Relaxed structures: Hf3Se2

One point defect at a time was put into a sheet of Hf3Se2: Se vacancy; Hf vacancy (8-fold site); Hf vacancy (10-fold site). The perfect cell has 20 atoms. Its lattice was held, and the atoms relaxed.

A sheet of Hf3Se2, relaxed in r2SCAN (our DFT code):
20
Lattice="7.0843 0 0 0 7.0843 0 0 0 18.8182" pbc="T T F"
Se 0 0 6.54
Se 3.542 0 6.54
Se 0 3.542 6.54
Se 3.542 3.542 6.54
Hf 1.771 1.771 7.611
Hf 5.313 1.771 7.611
Hf 1.771 5.313 7.611
Hf 5.313 5.313 7.611
Hf 0 0 9.409
Hf 3.542 0 9.409
Hf 0 3.542 9.409
Hf 3.542 3.542 9.409
Hf 1.771 1.771 11.207
Hf 5.313 1.771 11.207
Hf 1.771 5.313 11.207
Hf 5.313 5.313 11.207
Se 0 0 12.278
Se 3.542 0 12.278
Se 0 3.542 12.278
Se 3.542 3.542 12.278

A sheet of Hf3Se2, relaxed in PBEsol (GPAW):
20
Lattice="7.0354 0 0 0 7.0354 0 0 0 18.8182" pbc="T T F"
Se 0 0 6.56
Se 3.518 0 6.56
Se 0 3.518 6.56
Se 3.518 3.518 6.56
Hf 1.759 1.759 7.625
Hf 5.277 1.759 7.625
Hf 1.759 5.277 7.625
Hf 5.277 5.277 7.625
Hf 0 0 9.409
Hf 3.518 0 9.409
Hf 0 3.518 9.409
Hf 3.518 3.518 9.409
Hf 1.759 1.759 11.193
Hf 5.277 1.759 11.193
Hf 1.759 5.277 11.193
Hf 5.277 5.277 11.193
Se 0 0 12.258
Se 3.518 0 12.258
Se 0 3.518 12.258
Se 3.518 3.518 12.258

A sheet of Hf3Se2, relaxed in N12 (VASP):
20
Lattice="6.9841 0 0 0 6.9841 0 0 0 18.8182" pbc="T T F"
Se 0 0 6.571
Se 3.492 0 6.571
Se 0 3.492 6.571
Se 3.492 3.492 6.571
Hf 1.746 1.746 7.633
Hf 5.238 1.746 7.633
Hf 1.746 5.238 7.633
Hf 5.238 5.238 7.633
Hf 0 0 9.409
Hf 3.492 0 9.409
Hf 0 3.492 9.409
Hf 3.492 3.492 9.409
Hf 1.746 1.746 11.186
Hf 5.238 1.746 11.186
Hf 1.746 5.238 11.186
Hf 5.238 5.238 11.186
Se 0 0 12.247
Se 3.492 0 12.247
Se 0 3.492 12.247
Se 3.492 3.492 12.247

A neutral Se vacancy in a sheet of Hf3Se2, 20-atom cell, relaxed in r2SCAN (our DFT code):
19
Lattice="7.0843 0 0 0 7.0843 0 0 0 18.8182" pbc="T T F"
Se 0 0 6.534
Se 3.542 0 6.535
Se 0 3.542 6.535
Se 3.542 3.542 6.538
Hf 1.771 1.771 7.605
Hf 5.313 1.771 7.605
Hf 1.771 5.313 7.605
Hf 5.313 5.313 7.605
Hf 0 0 9.423
Hf 3.542 0 9.412
Hf 0 3.542 9.412
Hf 3.542 3.542 9.415
Hf 1.739 1.739 11.203
Hf 5.346 1.739 11.203
Hf 1.739 5.346 11.203
Hf 5.346 5.346 11.203
Se 3.542 0 12.278
Se 0 3.542 12.278
Se 3.542 3.542 12.26

A neutral Se vacancy in a sheet of Hf3Se2, 20-atom cell, relaxed in PBEsol (GPAW):
19
Lattice="7.0354 0 0 0 7.0354 0 0 0 18.8182" pbc="T T F"
Se 0 0 6.544
Se 3.518 0 6.555
Se 0 3.518 6.555
Se 3.518 3.518 6.565
Hf 1.758 1.758 7.622
Hf 5.277 1.758 7.622
Hf 1.758 5.277 7.622
Hf 5.277 5.277 7.622
Hf 0 0 9.412
Hf 3.518 0 9.413
Hf 0 3.518 9.413
Hf 3.518 3.518 9.417
Hf 1.721 1.721 11.189
Hf 5.314 1.721 11.189
Hf 1.721 5.314 11.189
Hf 5.314 5.314 11.189
Se 3.518 0 12.25
Se 0 3.518 12.25
Se 3.518 3.518 12.234

A neutral Se vacancy in a sheet of Hf3Se2, 20-atom cell, relaxed in N12 (VASP):
19
Lattice="6.9841 0 0 0 6.9841 0 0 0 18.8182" pbc="T T F"
Se 0 0 6.548
Se 3.492 0 6.567
Se 0 3.492 6.567
Se 3.492 3.492 6.578
Hf 1.744 1.744 7.628
Hf 5.24 1.744 7.628
Hf 1.744 5.24 7.628
Hf 5.24 5.24 7.628
Hf 0 0 9.403
Hf 3.492 0 9.414
Hf 0 3.492 9.414
Hf 3.492 3.492 9.42
Hf 1.718 1.718 11.181
Hf 5.266 1.718 11.181
Hf 1.718 5.266 11.181
Hf 5.266 5.266 11.181
Se 3.492 0 12.238
Se 0 3.492 12.238
Se 3.492 3.492 12.233

A neutral Hf vacancy (8-fold site) in a sheet of Hf3Se2, 20-atom cell, relaxed in r2SCAN (our DFT code):
19
Lattice="7.0843 0 0 0 7.0843 0 0 0 18.8182" pbc="T T F"
Se 3.584 3.584 6.571
Se 7.043 3.584 6.571
Se 3.584 7.043 6.571
Se 7.043 7.043 6.571
Hf 1.771 1.771 7.428
Hf 5.313 1.771 7.684
Hf 1.771 5.313 7.684
Hf 5.313 5.313 7.797
Hf 0.127 0.127 9.428
Hf 3.415 0.127 9.428
Hf 0.127 3.415 9.428
Hf 3.415 3.415 9.428
Hf 5.313 5.313 11.175
Hf 5.313 1.771 11.297
Hf 1.771 5.313 11.297
Se 3.544 3.544 12.155
Se 7.082 3.544 12.155
Se 3.544 7.082 12.155
Se 7.082 7.082 12.155

A neutral Hf vacancy (8-fold site) in a sheet of Hf3Se2, 20-atom cell, relaxed in PBEsol (GPAW):
19
Lattice="7.0354 0 0 0 7.0354 0 0 0 18.8182" pbc="T T F"
Se 3.564 3.564 6.59
Se 6.989 3.564 6.59
Se 3.564 6.989 6.59
Se 6.989 6.989 6.59
Hf 1.759 1.759 7.43
Hf 5.277 1.759 7.697
Hf 1.759 5.277 7.697
Hf 5.277 5.277 7.813
Hf 0.132 0.132 9.428
Hf 3.386 0.132 9.428
Hf 0.132 3.386 9.428
Hf 3.386 3.386 9.428
Hf 5.277 5.277 11.159
Hf 5.277 1.759 11.276
Hf 1.759 5.277 11.276
Se 0.005 0.005 12.139
Se 3.513 0.005 12.139
Se 0.005 3.513 12.139
Se 3.513 3.513 12.139

A neutral Hf vacancy (8-fold site) in a sheet of Hf3Se2, 20-atom cell, relaxed in N12 (VASP):
19
Lattice="6.9841 0 0 0 6.9841 0 0 0 18.8182" pbc="T T F"
Se 3.531 3.531 6.605
Se 6.945 3.531 6.605
Se 3.531 6.945 6.605
Se 6.945 6.945 6.605
Hf 1.746 1.746 7.463
Hf 5.238 1.746 7.696
Hf 1.746 5.238 7.696
Hf 5.238 5.238 7.772
Hf 0.107 0.107 9.438
Hf 3.385 0.107 9.438
Hf 0.107 3.385 9.438
Hf 3.385 3.385 9.438
Hf 5.238 5.238 11.173
Hf 5.238 1.746 11.255
Hf 1.746 5.238 11.255
Se 0.01 0.01 12.124
Se 3.482 0.01 12.124
Se 0.01 3.482 12.124
Se 3.482 3.482 12.124

A neutral Hf vacancy (10-fold site) in a sheet of Hf3Se2, 20-atom cell, relaxed in r2SCAN (our DFT code):
19
Lattice="7.0843 0 0 0 7.0843 0 0 0 18.8182" pbc="T T F"
Se 0 0 6.63
Se 3.542 0 6.593
Se 0 3.542 6.593
Se 3.542 3.542 6.589
Hf 1.747 1.747 7.675
Hf 5.338 1.747 7.675
Hf 1.747 5.338 7.675
Hf 5.338 5.338 7.675
Hf 3.542 0 9.409
Hf 0 3.542 9.409
Hf 3.542 3.542 9.409
Hf 1.747 1.747 11.143
Hf 5.338 1.747 11.143
Hf 1.747 5.338 11.143
Hf 5.338 5.338 11.143
Se 0 0 12.188
Se 3.542 0 12.225
Se 0 3.542 12.225
Se 3.542 3.542 12.229

A neutral Hf vacancy (10-fold site) in a sheet of Hf3Se2, 20-atom cell, relaxed in PBEsol (GPAW):
19
Lattice="7.0354 0 0 0 7.0354 0 0 0 18.8182" pbc="T T F"
Se 0 0 6.624
Se 3.518 0 6.594
Se 0 3.518 6.594
Se 3.518 3.518 6.598
Hf 1.739 1.739 7.681
Hf 5.296 1.739 7.681
Hf 1.739 5.296 7.681
Hf 5.296 5.296 7.681
Hf 3.518 0 9.409
Hf 0 3.518 9.409
Hf 3.518 3.518 9.409
Hf 1.739 1.739 11.137
Hf 5.296 1.739 11.137
Hf 1.739 5.296 11.137
Hf 5.296 5.296 11.137
Se 0 0 12.194
Se 3.518 0 12.224
Se 0 3.518 12.224
Se 3.518 3.518 12.221

A neutral Hf vacancy (10-fold site) in a sheet of Hf3Se2, 20-atom cell, relaxed in N12 (VASP):
19
Lattice="6.9841 0 0 0 6.9841 0 0 0 18.8182" pbc="T T F"
Se 0 0 6.595
Se 3.492 0 6.616
Se 0 3.492 6.616
Se 3.492 3.492 6.619
Hf 1.723 1.723 7.686
Hf 5.261 1.723 7.686
Hf 1.723 5.261 7.686
Hf 5.261 5.261 7.686
Hf 3.492 0 9.409
Hf 0 3.492 9.409
Hf 3.492 3.492 9.409
Hf 1.723 1.723 11.132
Hf 5.261 1.723 11.132
Hf 1.723 5.261 11.132
Hf 5.261 5.261 11.132
Se 0 0 12.223
Se 3.492 0 12.202
Se 0 3.492 12.202
Se 3.492 3.492 12.199
